Relaxed structures: CdZn4Se5

Films of CdZn4Se5 with (100) faces were cut to different thicknesses. Each has the bulk's composition, and bare surfaces. Indices refer to the conventional cell of the ordered crystal (I-4m2). On the cubic axes of the simpler crystal in which Zn and Cd aren't told apart, (100) is of the type {110}. The in-plane lattice was held at the bulk's, and all atoms relaxed.

CdZn4Se5 (I-4m2), relaxed in LDA (VASP):
{"group": "I-4m2", "cell": {"a": 3.997, "c": 28.48}, "sites": [["Cd", "2b", 0, 0, 0.5], ["Se", "2c", 0, 0.5, 0.25], ["Se", "4f", 0, 0.5, 0.0577], ["Se", "4f", 0, 0.5, 0.6537], ["Zn", "4e", 0, 0, 0.1055], ["Zn", "4e", 0, 0, 0.2982]]}

The (100) surface of CdZn4Se5 (I-4m2), 4.0 Å film, relaxed in LDA (VASP):
20
Lattice="3.9966 0 0 0 28.4803 0 0 0 14.9983" pbc="T T F"
Se 0 1.396 6.195
Se 0 12.447 6.233
Se 0 18.307 6.332
Se 0 23.982 6.338
Se 0 6.901 6.401
Zn 1.998 11.509 7.124
Cd 1.998 0.204 7.213
Zn 1.998 5.926 7.244
Zn 1.998 17.374 7.234
Zn 1.998 22.996 7.169
Zn 0 3.134 7.764
Zn 0 8.756 7.829
Cd 0 14.444 7.785
Zn 0 20.166 7.754
Zn 0 25.749 7.874
Se 1.998 21.142 8.598
Se 1.998 4.067 8.666
Se 1.998 9.742 8.661
Se 1.998 15.636 8.803
Se 1.998 26.687 8.766

The (100) surface of CdZn4Se5 (I-4m2), 6.0 Å film, relaxed in LDA (VASP):
30
Lattice="3.9966 0 0 0 28.4803 0 0 0 16.9966" pbc="T T F"
Se 0 12.586 6.244
Se 0 1.665 6.34
Se 0 7.141 6.374
Se 0 18.548 6.376
Se 0 24.087 6.376
Cd 1.998 0.221 6.893
Zn 1.998 6.01 6.948
Zn 1.998 11.496 6.893
Zn 1.998 17.415 6.945
Zn 1.998 22.956 6.947
Zn 0 2.769 8.498
Se 1.998 4.199 8.498
Zn 0 8.313 8.498
Se 1.998 9.734 8.498
Cd 0 13.914 8.498
Se 1.998 15.61 8.498
Zn 0 19.725 8.498
Se 1.998 21.145 8.498
Zn 0 25.264 8.498
Se 1.998 26.685 8.498
Zn 1.998 6.01 10.048
Cd 1.998 0.221 10.104
Zn 1.998 11.496 10.104
Zn 1.998 17.415 10.051
Zn 1.998 22.956 10.05
Se 0 7.141 10.622
Se 0 18.548 10.62
Se 0 24.087 10.621
Se 0 1.665 10.657
Se 0 12.586 10.752

The (100) surface of CdZn4Se5 (I-4m2), 8.0 Å film, relaxed in LDA (VASP):
40
Lattice="3.9966 0 0 0 28.4803 0 0 0 18.9948" pbc="T T F"
Se 0 1.691 6.216
Se 0 12.548 6.24
Se 0 24.062 6.293
Se 0 7.156 6.375
Se 0 18.522 6.385
Cd 1.998 0.318 6.952
Zn 1.998 6.071 7.042
Zn 1.998 11.528 7.012
Zn 1.998 23.001 6.991
Zn 1.998 17.464 7.095
Zn 0 2.859 8.292
Cd 0 14.042 8.346
Zn 0 25.37 8.299
Zn 0 8.399 8.422
Zn 0 19.833 8.392
Se 1.998 4.242 8.546
Se 1.998 26.753 8.467
Se 1.998 9.789 8.625
Se 1.998 21.224 8.555
Se 1.998 15.69 8.663
Se 0 1.45 10.332
Se 0 6.984 10.44
Se 0 18.482 10.449
Se 0 24.03 10.369
Se 0 12.513 10.528
Zn 1.998 5.593 10.603
Zn 1.998 22.639 10.572
Cd 1.998 28.282 10.649
Zn 1.998 11.13 10.696
Zn 1.998 17.099 10.703
Zn 0 3.224 11.899
Zn 0 8.761 12.004
Cd 0 14.558 12.043
Zn 0 20.311 11.953
Zn 0 25.768 11.982
Se 1.998 4.282 12.609
Se 1.998 21.397 12.62
Se 1.998 9.822 12.702
Se 1.998 15.931 12.779
Se 1.998 26.788 12.755
